Relaxed structures: Y2Si2O7

In Y2Si2O7, one Si atom in 6 was replaced by Ga or In. All runs used one cell of 33 atoms, in which the atoms and the lattice relaxed.

In substituting for Si in Y2Si2O7 (C2/m), 1 in 6, spin-polarized, relaxed in PBEsol (VASP):
33
Lattice="-5.813 0 -4.719 -4.4108 4.5775 4.8082 4.4108 4.5775 -4.8082" pbc="T T T"
Si -0.25 4.577 -7.591
O -1.816 4.577 -7.053
Si -3.439 4.577 -6.724
O 0.661 4.577 -6.198
O -3.782 3.234 -5.835
O -3.782 5.921 -5.835
Y -2.404 1.808 -4.856
Y -2.404 7.347 -4.856
Y -5.78 2.88 -4.691
Y -5.78 6.275 -4.691
O -4.414 1.357 -3.699
O -1.061 3.237 -3.72
O -1.061 5.918 -3.72
O -4.414 7.798 -3.699
O 1.604 4.577 -3.454
O -5.285 4.577 -3.296
Si -1.325 4.577 -2.784
O -2.888 4.577 -2.292
Si -4.464 4.577 -1.88
O -0.448 4.577 -1.394
O -7.442 4.577 -1.3
O -4.79 3.221 -0.993
O -4.79 5.934 -0.993
O -1.511 1.768 -0.91
O -1.511 7.387 -0.91
Y -3.407 1.843 0.156
Y -3.407 7.312 0.156
O -1.939 3.207 1.14
O -6.437 4.577 1.105
O -1.939 5.948 1.14
Si -2.314 4.577 1.94
O -3.927 4.577 2.132
In -5.78 4.577 3.02
